Relaxed structures: Mn6IrFeN2

Biaxial strain was applied to Mn6IrFeN2 in the (001) plane. Positive strain is tensile. The atoms and the rest of the lattice relaxed, so that the only stress is the imposed one.

Mn6IrFeN2 (Fm-3m), -2.4% biaxial strain in the (001) plane, spin-polarized, relaxed in PBE (VASP):
{"group": "I4/mmm", "cell": {"a": 5.166, "c": 7.573}, "sites": [["Fe", "2b", 0, 0, 0.5], ["Ir", "2a", 0, 0, 0], ["Mn", "4c", 0, 0.5, 0], ["Mn", "8f", 0.25, 0.25, 0.25], ["N", "4d", 0, 0.5, 0.25]]}

Mn6IrFeN2 (Fm-3m), -1.2% biaxial strain in the (001) plane, spin-polarized, relaxed in PBE (VASP):
{"group": "I4/mmm", "cell": {"a": 5.23, "c": 7.527}, "sites": [["Fe", "2b", 0, 0, 0.5], ["Ir", "2a", 0, 0, 0], ["Mn", "4c", 0, 0.5, 0], ["Mn", "8f", 0.25, 0.25, 0.25], ["N", "4d", 0, 0.5, 0.25]]}

Mn6IrFeN2 (Fm-3m), +2.4% biaxial strain in the (001) plane, other dimensions held, spin-polarized, relaxed in PBE (VASP) (doubtful):
{"group": "I4/mmm", "cell": {"a": 5.42, "c": 7.486}, "sites": [["Fe", "2b", 0, 0, 0.5], ["Ir", "2a", 0, 0, 0], ["Mn", "4c", 0, 0.5, 0], ["Mn", "8f", 0.25, 0.25, 0.25], ["N", "4d", 0, 0.5, 0.25]]}
